Relaxed structures: YBiV2O8

In YBiV2O8, every Bi atom was replaced by As or Sb. Each began in the structure of YBiV2O8, and the atoms and the lattice relaxed within its symmetry.

YBiV2O8 (I-4m2), relaxed in vdW-DF3-opt2 (Quantum ESPRESSO):
{"group": "I-4m2", "cell": {"a": 7.233, "c": 6.373}, "sites": [["Bi", "2d", 0, 0.5, 0.75], ["O", "8i", 0, 0.1797, 0.6761], ["O", "8i", 0, 0.3135, 0.0816], ["V", "2b", 0, 0, 0.5], ["V", "2c", 0, 0.5, 0.25], ["Y", "2a", 0, 0, 0]]}

YBiV2O8 (I-4m2), relaxed in rev-vdW-DF2+U (VASP):
{"group": "I-4m2", "cell": {"a": 7.255, "c": 6.415}, "sites": [["Bi", "2d", 0, 0.5, 0.75], ["O", "8i", 0, 0.1805, 0.6778], ["O", "8i", 0, 0.313, 0.0796], ["V", "2b", 0, 0, 0.5], ["V", "2c", 0, 0.5, 0.25], ["Y", "2a", 0, 0, 0]]}

YBiV2O8 (I-4m2), relaxed in r2SCAN+D3(BJ)-ATM (our DFT code):
{"group": "I-4m2", "cell": {"a": 7.2, "c": 6.353}, "sites": [["Bi", "2d", 0, 0.5, 0.75], ["O", "8i", 0, 0.1798, 0.675], ["O", "8i", 0, 0.3145, 0.0816], ["V", "2b", 0, 0, 0.5], ["V", "2c", 0, 0.5, 0.25], ["Y", "2a", 0, 0, 0]]}

YAsV2O8 (I-4m2), unstable to distortion according to a learned potential, relaxed in PBEsol (our DFT code):
{"group": "I-4m2", "cell": {"a": 6.98, "c": 6.183}, "sites": [["As", "2d", 0, 0.5, 0.75], ["O", "8i", 0, 0.1908, 0.674], ["O", "8i", 0, 0.3159, 0.0688], ["V", "2b", 0, 0, 0.5], ["V", "2c", 0, 0.5, 0.25], ["Y", "2a", 0, 0, 0]]}

YAsV2O8 (I-4m2), unstable to distortion according to a learned potential, relaxed in vdW-DF3-opt2 (Quantum ESPRESSO):
{"group": "I-4m2", "cell": {"a": 7.013, "c": 6.245}, "sites": [["As", "2d", 0, 0.5, 0.75], ["O", "8i", 0, 0.1907, 0.6738], ["O", "8i", 0, 0.3148, 0.0709], ["V", "2b", 0, 0, 0.5], ["V", "2c", 0, 0.5, 0.25], ["Y", "2a", 0, 0, 0]]}

YAsV2O8 (I-4m2), unstable to distortion according to a learned potential, relaxed in rev-vdW-DF2+U (VASP):
{"group": "I-4m2", "cell": {"a": 7.023, "c": 6.295}, "sites": [["As", "2d", 0, 0.5, 0.75], ["O", "8i", 0, 0.192, 0.6753], ["O", "8i", 0, 0.3141, 0.0691], ["V", "2b", 0, 0, 0.5], ["V", "2c", 0, 0.5, 0.25], ["Y", "2a", 0, 0, 0]]}

YAsV2O8 (I-4m2), unstable to distortion according to a learned potential, relaxed in r2SCAN+D3(BJ)-ATM (our DFT code):
{"group": "I-4m2", "cell": {"a": 6.971, "c": 6.22}, "sites": [["As", "2d", 0, 0.5, 0.75], ["O", "8i", 0, 0.1911, 0.6728], ["O", "8i", 0, 0.3157, 0.0706], ["V", "2b", 0, 0, 0.5], ["V", "2c", 0, 0.5, 0.25], ["Y", "2a", 0, 0, 0]]}

YAsV2O8 (I-4m2), unstable to distortion according to a learned potential, relaxed in HSE06 (our DFT code):
{"group": "I-4m2", "cell": {"a": 6.987, "c": 6.192}, "sites": [["As", "2d", 0, 0.5, 0.75], ["O", "8i", 0, 0.1895, 0.6721], ["O", "8i", 0, 0.3173, 0.0705], ["V", "2b", 0, 0, 0.5], ["V", "2c", 0, 0.5, 0.25], ["Y", "2a", 0, 0, 0]]}

YAsV2O8 (I-4m2), unstable to distortion according to a learned potential, relaxed in LDA (CP2K):
{"group": "I-4m2", "cell": {"a": 6.912, "c": 6.147}, "sites": [["As", "2d", 0, 0.5, 0.75], ["O", "8i", 0, 0.1909, 0.6753], ["O", "8i", 0, 0.3151, 0.0683], ["V", "2b", 0, 0, 0.5], ["V", "2c", 0, 0.5, 0.25], ["Y", "2a", 0, 0, 0]]}

YSbV2O8 (I-4m2), unstable to distortion according to a learned potential, relaxed in PBEsol (our DFT code):
{"group": "I-4m2", "cell": {"a": 7.125, "c": 6.285}, "sites": [["O", "8i", 0, 0.1833, 0.6758], ["O", "8i", 0, 0.3154, 0.0756], ["Sb", "2d", 0, 0.5, 0.75], ["V", "2b", 0, 0, 0.5], ["V", "2c", 0, 0.5, 0.25], ["Y", "2a", 0, 0, 0]]}

YSbV2O8 (I-4m2), unstable to distortion according to a learned potential, relaxed in vdW-DF3-opt2 (Quantum ESPRESSO):
{"group": "I-4m2", "cell": {"a": 7.154, "c": 6.34}, "sites": [["O", "8i", 0, 0.1834, 0.6754], ["O", "8i", 0, 0.3145, 0.0771], ["Sb", "2d", 0, 0.5, 0.75], ["V", "2b", 0, 0, 0.5], ["V", "2c", 0, 0.5, 0.25], ["Y", "2a", 0, 0, 0]]}

YSbV2O8 (I-4m2), unstable to distortion according to a learned potential, relaxed in rev-vdW-DF2+U (VASP):
{"group": "I-4m2", "cell": {"a": 7.162, "c": 6.385}, "sites": [["O", "8i", 0, 0.1849, 0.6769], ["O", "8i", 0, 0.3139, 0.0747], ["Sb", "2d", 0, 0.5, 0.75], ["V", "2b", 0, 0, 0.5], ["V", "2c", 0, 0.5, 0.25], ["Y", "2a", 0, 0, 0]]}

YSbV2O8 (I-4m2), unstable to distortion according to a learned potential, relaxed in r2SCAN+D3(BJ)-ATM (our DFT code):
{"group": "I-4m2", "cell": {"a": 7.113, "c": 6.317}, "sites": [["O", "8i", 0, 0.1839, 0.6744], ["O", "8i", 0, 0.3155, 0.0764], ["Sb", "2d", 0, 0.5, 0.75], ["V", "2b", 0, 0, 0.5], ["V", "2c", 0, 0.5, 0.25], ["Y", "2a", 0, 0, 0]]}

YSbV2O8 (I-4m2), unstable to distortion according to a learned potential, relaxed in HSE06 (our DFT code):
{"group": "I-4m2", "cell": {"a": 7.141, "c": 6.296}, "sites": [["O", "8i", 0, 0.182, 0.6736], ["O", "8i", 0, 0.3169, 0.0775], ["Sb", "2d", 0, 0.5, 0.75], ["V", "2b", 0, 0, 0.5], ["V", "2c", 0, 0.5, 0.25], ["Y", "2a", 0, 0, 0]]}

YSbV2O8 (I-4m2), unstable to distortion according to a learned potential, relaxed in LDA (CP2K):
{"group": "I-4m2", "cell": {"a": 7.067, "c": 6.254}, "sites": [["O", "8i", 0, 0.1826, 0.6776], ["O", "8i", 0, 0.314, 0.0764], ["Sb", "2d", 0, 0.5, 0.75], ["V", "2b", 0, 0, 0.5], ["V", "2c", 0, 0.5, 0.25], ["Y", "2a", 0, 0, 0]]}
